Zr3ScB2C4 (Amm2)

This crystal was modelled from Sc2BC2 (I4/mmm) by replacing 75% of the Sc by Zr in an ordered pattern.

Method
r2SCAN: meta-GGA DFT (VASP), gave the structure
PBEsol: plane-wave DFT (VASP), relaxed for itself
PET-OMAD-S: machine-learned potential, relaxed for itself

Computing times, on virtual CPUs of a shared Intel Xeon server
Method | k-points | One run
r2SCAN (VASP) | 7×7×7 | 3.4 min on 2 CPUs
PBEsol (VASP) | 7×7×7 | 3.2 min on 1 CPU
LAK (VASP) | 7×7×7 | 8 min on 1 CPU
PET-OMAD-S | n/a | under 1 s on 1 CPU
One run is the wall time to compute the 10-atom cell from scratch, at fixed geometry with those k-points, plus any analysis of its bands, orbitals and charges, which differs between methods.

The formation energy's elemental references include diamond-cubic C. The density of states is a broadened average over interpolated bands, and can be 20% or more from the value at the Fermi level itself.

Structure
The crystal is orthorhombic (Amm2). Its primitive cell in POSCAR format:
Zr3ScB2C4
1.0
3.3423 3.3423 0
3.3398 -3.3398 0
1.6712 1.6712 -5.3711
B C Zr Sc
2 4 3 1
Direct
0.0002 0 0.9997
0.5015 0.5 0.9969
0.8583 0 0.2835
0.3604 0.5 0.2792
0.6417 0.5 0.7166
0.1415 0 0.717
0.6492 0 0.7016
0.8486 0.5 0.3029
0.3489 0 0.3021
0.1498 0.5 0.7004

Stability
At 0 K, PET-OMAD-S finds no imaginary vibration in a supercell of 80 atoms. Its r2SCAN energy of mixing from Sc2BC2 and Zr2BC2 in the I4/mmm structure is −22 meV/atom.

Properties
Formation energy (eV/atom): r2SCAN gives −0.790, PBEsol gives −0.691, PET-OMAD-S gives −0.715
Volume per atom (Å³): r2SCAN gives 11.99, PBEsol gives 11.68, PET-OMAD-S gives 11.60
Bulk modulus (GPa): PET-OMAD-S gives 175
Density of states within 0.4 eV of E_F (states/eV per atom): r2SCAN gives 0.25, PBEsol gives 0.27

It has no band gap in r2SCAN.